Relaxed structures: ScInS3

In ScInS3, every Sc atom was replaced by Y, La, Lu or Bi. Each began in the structure of ScInS3, and the atoms and the lattice relaxed within its symmetry.

ScInS3 (Cmc21), relaxed in r2SCAN+D3(BJ) (VASP):
{"group": "Cmc2_1", "cell": {"a": 3.869, "b": 18.987, "c": 6.326}, "sites": [["In", "4a", 0, 0.3897, 0.9387], ["S", "4a", 0, 0.0601, 0.2542], ["S", "4a", 0, 0.2738, 0.7334], ["S", "4a", 0, 0.3926, 0.3178], ["Sc", "4a", 0, 0.1697, 0.0005]]}

ScInS3 (Cmc21), relaxed in rev-vdW-DF2 (VASP):
{"group": "Cmc2_1", "cell": {"a": 3.868, "b": 18.976, "c": 6.342}, "sites": [["In", "4a", 0, 0.3891, 0.94], ["S", "4a", 0, 0.0595, 0.2517], ["S", "4a", 0, 0.2726, 0.7308], ["S", "4a", 0, 0.394, 0.3215], ["Sc", "4a", 0, 0.1697, 0.0007]]}

ScInS3 (Cmc21), relaxed in LDA (GPAW):
{"group": "Cmc2_1", "cell": {"a": 3.799, "b": 18.624, "c": 6.221}, "sites": [["In", "4a", 0, 0.3901, 0.9382], ["S", "4a", 0, 0.0577, 0.2502], ["S", "4a", 0, 0.2729, 0.733], ["S", "4a", 0, 0.3943, 0.3209], ["Sc", "4a", 0, 0.1692, 0.0025]]}

YInS3 (Cmc21), relaxed in rev-vdW-DF2 (VASP):
{"group": "Cmc2_1", "cell": {"a": 4.031, "b": 19.581, "c": 6.53}, "sites": [["In", "4a", 0, 0.3956, 0.9344], ["S", "4a", 0, 0.0563, 0.2619], ["S", "4a", 0, 0.2795, 0.7448], ["S", "4a", 0, 0.396, 0.3058], ["Y", "4a", 0, 0.1681, 0.9978]]}

YInS3 (Cmc21), relaxed in LDA (GPAW):
{"group": "Cmc2_1", "cell": {"a": 3.963, "b": 19.212, "c": 6.407}, "sites": [["In", "4a", 0, 0.397, 0.9324], ["S", "4a", 0, 0.0544, 0.2609], ["S", "4a", 0, 0.2802, 0.7476], ["S", "4a", 0, 0.3967, 0.3049], ["Y", "4a", 0, 0.1675, 0.9989]]}

LaInS3 (Cmc21), relaxed in rev-vdW-DF2 (VASP):
{"group": "Cmc2_1", "cell": {"a": 4.221, "b": 19.765, "c": 6.766}, "sites": [["In", "4a", 0, 0.4021, 0.9284], ["La", "4a", 0, 0.1652, 0.9968], ["S", "4a", 0, 0.0508, 0.2766], ["S", "4a", 0, 0.2861, 0.7555], ["S", "4a", 0, 0.3962, 0.2875]]}

LuInS3 (Cmc21), relaxed in rev-vdW-DF2 (VASP):
{"group": "Cmc2_1", "cell": {"a": 3.971, "b": 19.394, "c": 6.464}, "sites": [["In", "4a", 0, 0.3934, 0.9366], ["Lu", "4a", 0, 0.1688, 0.9987], ["S", "4a", 0, 0.0578, 0.2579], ["S", "4a", 0, 0.277, 0.74], ["S", "4a", 0, 0.3953, 0.3114]]}

LuInS3 (Cmc21), relaxed in LDA (GPAW):
{"group": "Cmc2_1", "cell": {"a": 3.898, "b": 19.01, "c": 6.34}, "sites": [["In", "4a", 0, 0.3944, 0.9348], ["Lu", "4a", 0, 0.1683, 0.0003], ["S", "4a", 0, 0.0559, 0.2566], ["S", "4a", 0, 0.2774, 0.7423], ["S", "4a", 0, 0.3959, 0.3107]]}

BiInS3 (Cmc21), relaxed in r2SCAN+D3(BJ) (VASP):
{"group": "Cmc2_1", "cell": {"a": 4.059, "b": 20.059, "c": 6.554}, "sites": [["Bi", "4a", 0, 0.1631, 0.5096], ["In", "4a", 0, 0.3932, 0.565], ["S", "4a", 0, 0.0587, 0.2337], ["S", "4a", 0, 0.2835, 0.7485], ["S", "4a", 0, 0.4078, 0.1985]]}

BiInS3 (Cmc21), relaxed in rev-vdW-DF2 (VASP):
{"group": "Cmc2_1", "cell": {"a": 4.075, "b": 20.098, "c": 6.573}, "sites": [["Bi", "4a", 0, 0.1626, 0.9894], ["In", "4a", 0, 0.3936, 0.936], ["S", "4a", 0, 0.0574, 0.2645], ["S", "4a", 0, 0.2834, 0.7505], ["S", "4a", 0, 0.4105, 0.3041]]}

BiInS3 (Cmc21), relaxed in LDA (GPAW):
{"group": "Cmc2_1", "cell": {"a": 4.009, "b": 19.691, "c": 6.419}, "sites": [["Bi", "4a", 0, 0.1623, 0.9891], ["In", "4a", 0, 0.397, 0.9347], ["S", "4a", 0, 0.055, 0.2605], ["S", "4a", 0, 0.2852, 0.7547], ["S", "4a", 0, 0.4125, 0.3058]]}

LuInS3 (Cmc21), held on the lattice of ScInS3, relaxed in r2SCAN+D3(BJ) (VASP):
{"group": "Cmc2_1", "cell": {"a": 3.869, "b": 18.985, "c": 6.326}, "sites": [["In", "4a", 0, 0.3981, 0.5653], ["Lu", "4a", 0, 0.1679, 0.4993], ["S", "4a", 0, 0.0529, 0.2482], ["S", "4a", 0, 0.2786, 0.7523], ["S", "4a", 0, 0.3979, 0.1901]]}

LuInS3 (Cmc21), held on the lattice of ScInS3, relaxed in rev-vdW-DF2 (VASP):
{"group": "Cmc2_1", "cell": {"a": 3.868, "b": 18.976, "c": 6.342}, "sites": [["In", "4a", 0, 0.3965, 0.9361], ["Lu", "4a", 0, 0.1674, 0.0001], ["S", "4a", 0, 0.0526, 0.2515], ["S", "4a", 0, 0.2769, 0.7433], ["S", "4a", 0, 0.4003, 0.3137]]}

LuInS3 (Cmc21), held on the lattice of ScInS3, relaxed in LDA (GPAW):
{"group": "Cmc2_1", "cell": {"a": 3.799, "b": 18.624, "c": 6.221}, "sites": [["In", "4a", 0, 0.3973, 0.9343], ["Lu", "4a", 0, 0.1668, 0.0017], ["S", "4a", 0, 0.0508, 0.25], ["S", "4a", 0, 0.2771, 0.7455], ["S", "4a", 0, 0.401, 0.3132]]}
